Relaxed structures: Ti3Co4Cu

In Ti3Co4Cu, every Cu atom was replaced by Rh, Ag or Pt. Each began in the structure of Ti3Co4Cu, and the atoms and the lattice relaxed within its symmetry.

Ti3Co4Cu (R-3m), relaxed in PBEsol (our DFT code):
{"group": "R-3m", "cell": {"a": 4.075, "c": 19.983}, "sites": [["Co", "6c", 0, 0, 0.1192], ["Co", "6c", 0, 0, 0.372], ["Cu", "3b", 0, 0, 0.5], ["Ti", "3a", 0, 0, 0], ["Ti", "6c", 0, 0, 0.2419]]}

Ti3Co4Cu (R-3m), relaxed in AM05 (VASP):
{"group": "R-3m", "cell": {"a": 4.07, "c": 19.95}, "sites": [["Co", "6c", 0, 0, 0.1193], ["Co", "6c", 0, 0, 0.372], ["Cu", "3b", 0, 0, 0.5], ["Ti", "3a", 0, 0, 0], ["Ti", "6c", 0, 0, 0.2421]]}

Ti3Co4Cu (R-3m), relaxed in rMS-RPBEl (VASP):
{"group": "R-3m", "cell": {"a": 4.106, "c": 20.194}, "sites": [["Co", "6c", 0, 0, 0.1194], ["Co", "6c", 0, 0, 0.3719], ["Cu", "3b", 0, 0, 0.5], ["Ti", "3a", 0, 0, 0], ["Ti", "6c", 0, 0, 0.2419]]}

Ti3Co4Cu (R-3m), relaxed in HSE06 (our DFT code):
{"group": "R-3m", "cell": {"a": 4.075, "c": 20.144}, "sites": [["Co", "6c", 0, 0, 0.1179], ["Co", "6c", 0, 0, 0.3711], ["Cu", "3b", 0, 0, 0.5], ["Ti", "3a", 0, 0, 0], ["Ti", "6c", 0, 0, 0.2412]]}

Ti3Co4Rh (R-3m), relaxed in PBEsol (our DFT code):
{"group": "R-3m", "cell": {"a": 4.084, "c": 20.399}, "sites": [["Co", "6c", 0, 0, 0.1101], ["Co", "6c", 0, 0, 0.3732], ["Rh", "3b", 0, 0, 0.5], ["Ti", "3a", 0, 0, 0], ["Ti", "6c", 0, 0, 0.2364]]}

Ti3Co4Rh (R-3m), relaxed in rMS-RPBEl (VASP):
{"group": "R-3m", "cell": {"a": 4.118, "c": 20.577}, "sites": [["Co", "6c", 0, 0, 0.1102], ["Co", "6c", 0, 0, 0.3731], ["Rh", "3b", 0, 0, 0.5], ["Ti", "3a", 0, 0, 0], ["Ti", "6c", 0, 0, 0.236]]}

Ti3Co4Ag (R-3m), relaxed in PBEsol (our DFT code):
{"group": "R-3m", "cell": {"a": 4.146, "c": 20.336}, "sites": [["Ag", "3b", 0, 0, 0.5], ["Co", "6c", 0, 0, 0.1145], ["Co", "6c", 0, 0, 0.3693], ["Ti", "3a", 0, 0, 0], ["Ti", "6c", 0, 0, 0.2443]]}

Ti3Co4Ag (R-3m), relaxed in rMS-RPBEl (VASP):
{"group": "R-3m", "cell": {"a": 4.175, "c": 20.587}, "sites": [["Ag", "3b", 0, 0, 0.5], ["Co", "6c", 0, 0, 0.115], ["Co", "6c", 0, 0, 0.3694], ["Ti", "3a", 0, 0, 0], ["Ti", "6c", 0, 0, 0.244]]}

Ti3Co4Pt (R-3m), relaxed in PBEsol (our DFT code):
{"group": "R-3m", "cell": {"a": 4.111, "c": 20.359}, "sites": [["Co", "6c", 0, 0, 0.1109], ["Co", "6c", 0, 0, 0.3716], ["Pt", "3b", 0, 0, 0.5], ["Ti", "3a", 0, 0, 0], ["Ti", "6c", 0, 0, 0.2389]]}

Ti3Co4Pt (R-3m), relaxed in AM05 (VASP):
{"group": "R-3m", "cell": {"a": 4.105, "c": 20.31}, "sites": [["Co", "6c", 0, 0, 0.1112], ["Co", "6c", 0, 0, 0.3716], ["Pt", "3b", 0, 0, 0.5], ["Ti", "3a", 0, 0, 0], ["Ti", "6c", 0, 0, 0.2388]]}

Ti3Co4Pt (R-3m), relaxed in rMS-RPBEl (VASP):
{"group": "R-3m", "cell": {"a": 4.14, "c": 20.516}, "sites": [["Co", "6c", 0, 0, 0.1114], ["Co", "6c", 0, 0, 0.3717], ["Pt", "3b", 0, 0, 0.5], ["Ti", "3a", 0, 0, 0], ["Ti", "6c", 0, 0, 0.2385]]}

Ti3Co4Pt (R-3m), relaxed in HSE06 (our DFT code):
{"group": "R-3m", "cell": {"a": 4.112, "c": 20.427}, "sites": [["Co", "6c", 0, 0, 0.1098], ["Co", "6c", 0, 0, 0.3705], ["Pt", "3b", 0, 0, 0.5], ["Ti", "3a", 0, 0, 0], ["Ti", "6c", 0, 0, 0.2379]]}

Ti3Co4Ag (R-3m), held on the lattice of Ti3Co4Cu, relaxed in r2SCAN (our DFT code):
{"group": "R-3m", "cell": {"a": 4.092, "c": 20.119}, "sites": [["Ag", "3b", 0, 0, 0.5], ["Co", "6c", 0, 0, 0.115], ["Co", "6c", 0, 0, 0.3694], ["Ti", "3a", 0, 0, 0], ["Ti", "6c", 0, 0, 0.2439]]}

Ti3Co4Ag (R-3m), held on the lattice of Ti3Co4Cu, relaxed in PBEsol (our DFT code):
{"group": "R-3m", "cell": {"a": 4.075, "c": 19.983}, "sites": [["Ag", "3b", 0, 0, 0.5], ["Co", "6c", 0, 0, 0.1149], ["Co", "6c", 0, 0, 0.3694], ["Ti", "3a", 0, 0, 0], ["Ti", "6c", 0, 0, 0.2439]]}

Ti3Co4Ag (R-3m), held on the lattice of Ti3Co4Cu, relaxed in rMS-RPBEl (VASP):
{"group": "R-3m", "cell": {"a": 4.106, "c": 20.195}, "sites": [["Ag", "3b", 0, 0, 0.5], ["Co", "6c", 0, 0, 0.1154], ["Co", "6c", 0, 0, 0.3696], ["Ti", "3a", 0, 0, 0], ["Ti", "6c", 0, 0, 0.2437]]}
